Relaxed structures: Fe4Ir

In Fe4Ir, every Ir atom was replaced by Rh or Pt. Each began in the structure of Fe4Ir, and the atoms and the lattice relaxed within its symmetry.

Fe4Ir (I4/m), spin-polarized, relaxed in WC (GPAW):
{"group": "I4/m", "cell": {"a": 6.478, "c": 2.847}, "sites": [["Fe", "8h", 0.1048, 0.691, 0.5], ["Ir", "2a", 0, 0, 0]]}

Fe4Rh (I4/m), spin-polarized, relaxed in WC (GPAW):
{"group": "I4/m", "cell": {"a": 6.463, "c": 2.866}, "sites": [["Fe", "8h", 0.1041, 0.6921, 0.5], ["Rh", "2a", 0, 0, 0]]}

Fe4Pt (I4/m), spin-polarized, relaxed in PBEsol (VASP):
{"group": "I4/m", "cell": {"a": 6.521, "c": 2.848}, "sites": [["Fe", "8h", 0.1078, 0.6872, 0.5], ["Pt", "2a", 0, 0, 0]]}

Fe4Pt (I4/m), spin-polarized, relaxed in WC (GPAW):
{"group": "I4/m", "cell": {"a": 6.551, "c": 2.864}, "sites": [["Fe", "8h", 0.1076, 0.6873, 0.5], ["Pt", "2a", 0, 0, 0]]}
